Relaxed structures: HfSe2

In HfSe2, one Se atom in 18 was replaced by As, Sb or Bi. All runs used one cell of 27 atoms, in which the atoms and the lattice relaxed.

As substituting for Se in HfSe2 (P-3m1), 1 in 18, relaxed in r2SCAN+D3(BJ) (VASP):
{"group": "R3m", "cell": {"a": 11.228, "c": 18.448}, "sites": [["As", "3a", 0, 0, 0.0252], ["Hf", "9b", 0.2184, 0.1092, 0.1097], ["Hf", "9b", 0.2222, 0.1111, 0.7785], ["Hf", "9b", 0.2222, 0.4444, 0.1111], ["Se", "3a", 0, 0, 0.3603], ["Se", "3a", 0, 0, 0.6943], ["Se", "9b", 0.1102, 0.5551, 0.862], ["Se", "9b", 0.1108, 0.5554, 0.529], ["Se", "9b", 0.111, 0.222, 0.529], ["Se", "18c", 0.0005, 0.3345, 0.027]]}

As substituting for Se in HfSe2 (P-3m1), 1 in 18, relaxed in PBE+D3(BJ) (VASP):
{"group": "R3m", "cell": {"a": 11.113, "c": 18.231}, "sites": [["As", "3a", 0, 0, 0.355], ["Hf", "9b", 0.2182, 0.1091, 0.443], ["Hf", "9b", 0.2221, 0.4441, 0.4446], ["Hf", "9b", 0.2221, 0.111, 0.1117], ["Se", "3a", 0, 0, 0.0245], ["Se", "3a", 0, 0, 0.6909], ["Se", "9b", 0.1099, 0.5549, 0.1985], ["Se", "9b", 0.1107, 0.5553, 0.8653], ["Se", "9b", 0.1111, 0.2222, 0.8652], ["Se", "18c", 0.0004, 0.3343, 0.3574]]}

Sb substituting for Se in HfSe2 (P-3m1), 1 in 18, spin-polarized, relaxed in r2SCAN+D3(BJ) (VASP):
{"group": "R3m", "cell": {"a": 11.261, "c": 18.543}, "sites": [["Hf", "9b", 0.2212, 0.4424, 0.7788], ["Hf", "9b", 0.2215, 0.1108, 0.4454], ["Hf", "9b", 0.2219, 0.4437, 0.4444], ["Sb", "3a", 0, 0, 0.0114], ["Se", "3a", 0, 0, 0.3616], ["Se", "3a", 0, 0, 0.6949], ["Se", "9b", 0.1102, 0.2203, 0.8624], ["Se", "9b", 0.1108, 0.5554, 0.1956], ["Se", "9b", 0.1109, 0.2218, 0.1946], ["Se", "18c", 0.0006, 0.3324, 0.3614]]}

Sb substituting for Se in HfSe2 (P-3m1), 1 in 18, spin-polarized, relaxed in PBE+D3(BJ) (VASP):
{"group": "R3m", "cell": {"a": 11.163, "c": 18.21}, "sites": [["Hf", "9b", 0.2211, 0.4422, 0.7794], ["Hf", "9b", 0.2215, 0.1108, 0.4453], ["Hf", "9b", 0.2218, 0.4436, 0.4437], ["Sb", "3a", 0, 0, 0.0088], ["Se", "3a", 0, 0, 0.3582], ["Se", "3a", 0, 0, 0.6911], ["Se", "9b", 0.1095, 0.219, 0.8658], ["Se", "9b", 0.1104, 0.5552, 0.1985], ["Se", "9b", 0.1108, 0.5554, 0.865], ["Se", "18c", 0.0008, 0.3339, 0.0248]]}

Bi substituting for Se in HfSe2 (P-3m1), 1 in 18, relaxed in r2SCAN+D3(BJ) (VASP):
{"group": "R3m", "cell": {"a": 11.218, "c": 19.043}, "sites": [["Bi", "3a", 0, 0, 0.0078], ["Hf", "9b", 0.2211, 0.4422, 0.7829], ["Hf", "9b", 0.2214, 0.1107, 0.4453], ["Hf", "9b", 0.2218, 0.4436, 0.4425], ["Se", "3a", 0, 0, 0.3634], ["Se", "3a", 0, 0, 0.6949], ["Se", "9b", 0.1092, 0.2184, 0.859], ["Se", "9b", 0.1094, 0.5547, 0.1935], ["Se", "9b", 0.1099, 0.5549, 0.862], ["Se", "18c", 0.0015, 0.3366, 0.6964]]}

Bi substituting for Se in HfSe2 (P-3m1), 1 in 18, relaxed in PBE+D3(BJ) (VASP):
{"group": "R3m", "cell": {"a": 11.105, "c": 18.569}, "sites": [["Bi", "3a", 0, 0, 0.3375], ["Hf", "9b", 0.2199, 0.4397, 0.1172], ["Hf", "9b", 0.2208, 0.1104, 0.7786], ["Hf", "9b", 0.2216, 0.4432, 0.7749], ["Se", "3a", 0, 0, 0.024], ["Se", "3a", 0, 0, 0.6925], ["Se", "9b", 0.1085, 0.2169, 0.1966], ["Se", "9b", 0.109, 0.5545, 0.5307], ["Se", "9b", 0.1101, 0.555, 0.1991], ["Se", "18c", 0.0018, 0.3311, 0.3591]]}
